Relaxed structures: NbPd3

In NbPd3, every Pd atom was replaced by Cu, Ag or Pt. Each began in the structure of NbPd3, and the atoms and the lattice relaxed within its symmetry.

NbPd3 (I4/mmm), relaxed in SOGGA (VASP):
{"group": "I4/mmm", "cell": {"a": 3.863, "c": 7.936}, "sites": [["Nb", "2a", 0, 0, 0], ["Pd", "2b", 0, 0, 0.5], ["Pd", "4d", 0, 0.5, 0.25]]}

NbCu3 (I4/mmm), relaxed in r2SCAN (VASP):
{"group": "I4/mmm", "cell": {"a": 4.204, "c": 5.945}, "sites": [["Cu", "2b", 0, 0, 0.5], ["Cu", "4d", 0, 0.5, 0.25], ["Nb", "2a", 0, 0, 0]]}

NbCu3 (started in I4/mmm), relaxed in PBEsol (VASP):
{"group": "Fm-3m", "cell": {"a": 5.918}, "sites": [["Cu", "4b", 0, 0, 0.5], ["Cu", "8c", 0.25, 0.25, 0.25], ["Nb", "4a", 0, 0, 0]]}

NbCu3 (started in I4/mmm), relaxed in SOGGA (VASP):
{"group": "Fm-3m", "cell": {"a": 5.9}, "sites": [["Cu", "4b", 0, 0, 0.5], ["Cu", "8c", 0.25, 0.25, 0.25], ["Nb", "4a", 0, 0, 0]]}

NbAg3 (Fm-3m), relaxed in SOGGA (VASP):
{"group": "Fm-3m", "cell": {"a": 6.426}, "sites": [["Ag", "4b", 0, 0, 0.5], ["Ag", "8c", 0.25, 0.25, 0.25], ["Nb", "4a", 0, 0, 0]]}

NbPt3 (I4/mmm), relaxed in SOGGA (VASP):
{"group": "I4/mmm", "cell": {"a": 3.901, "c": 7.988}, "sites": [["Nb", "2a", 0, 0, 0], ["Pt", "2b", 0, 0, 0.5], ["Pt", "4d", 0, 0.5, 0.25]]}

NbCu3 (I4/mmm), held on the lattice of NbPd3, relaxed in r2SCAN (VASP):
{"group": "I4/mmm", "cell": {"a": 3.904, "c": 8.034}, "sites": [["Cu", "2b", 0, 0, 0.5], ["Cu", "4d", 0, 0.5, 0.25], ["Nb", "2a", 0, 0, 0]]}

NbCu3 (I4/mmm), held on the lattice of NbPd3, relaxed in PBEsol (VASP):
{"group": "I4/mmm", "cell": {"a": 3.875, "c": 7.964}, "sites": [["Cu", "2b", 0, 0, 0.5], ["Cu", "4d", 0, 0.5, 0.25], ["Nb", "2a", 0, 0, 0]]}

NbCu3 (I4/mmm), held on the lattice of NbPd3, relaxed in SOGGA (VASP):
{"group": "I4/mmm", "cell": {"a": 3.863, "c": 7.936}, "sites": [["Cu", "2b", 0, 0, 0.5], ["Cu", "4d", 0, 0.5, 0.25], ["Nb", "2a", 0, 0, 0]]}
